Tetragonal Pt2AgAu5 from first principles

Pt2AgAu5 was built from PtAg3 (Pm-3m) by replacing 83.3% of the Ag by Au in an ordered pattern.

Structure relaxed by r2SCAN in our DFT code. Also run on that structure: RPA@r2SCAN (VASP). Relaxed separately: the hybrid HSE06 (our DFT code) and PBEsol (our DFT code).

Computing times, on virtual CPUs of a shared AMD EPYC server
Method | k-points | One run
r2SCAN (our DFT code) | 8×8×8 | 60 s on 1 CPU
PBEsol (our DFT code) | 8×8×8 | 32 s on 1 CPU
LAK (VASP) | 8×8×8 | not given
HSE06 (our DFT code) | 7×7×7 | 45 s on 8 CPUs
HSE12 (our DFT code) | 7×7×7 | 1.7 min on 8 CPUs
RPA@r2SCAN (VASP) | n/a | not given
One run is the wall time to compute the 8-atom cell from scratch, at fixed geometry with those k-points, plus any analysis of its bands, orbitals and charges, which differs between methods. The RPA's time for a cell covers about twenty starts of its program, on the primitive cell and several k-meshes, which count as one run.

The RPA's numerical error is about 5 meV per atom in a crystal with a clear gap and 15 in one without, or at times three times that, so it doesn't resolve smaller differences. HSE06 tends to make a metal's bands too wide and its moments too large, so a GGA is often nearer to measurement. The density of states is a broadened average over interpolated bands, and can be 20% or more from the value at the Fermi level itself.

The crystal is tetragonal, I4/mmm (No. 139), with a = 5.788 Å, c = 8.051 Å. Its sites are Au 2b (0, 0, 1/2), 8f (1/4, 1/4, 1/4); Ag 2a (0, 0, 0); Pt 4c (0, 1/2, 0).

Property | Method and value
Formation energy (eV/atom) | r2SCAN gives −0.001, HSE06 gives −0.012, PBEsol gives 0.015, RPA@r2SCAN gives 0.028
Volume per atom (Å³) | r2SCAN gives 16.86, HSE06 gives 16.88, PBEsol gives 16.40
Bulk modulus (GPa) | HSE06 gives 164, PBEsol gives 191
Density of states within 0.4 eV of E_F (states/eV per atom) | r2SCAN gives 0.39, HSE06 gives 0.29, PBEsol gives 0.44

It has no band gap in r2SCAN, and the states at the Fermi level are mainly Pt d, Au d and Au s. It has none in HSE06 or HSE12 either.

At 0 K, r2SCAN finds no imaginary vibration at the zone centre. Its r2SCAN energy of mixing from PtAg3 and PtAu3 in the Pm-3m structure is −22 meV/atom. In RPA@r2SCAN (VASP), at the r2SCAN geometry, this crystal's energy of mixing from PtAg3 and PtAu3 in the Pm-3m structure is −12.1 meV/atom.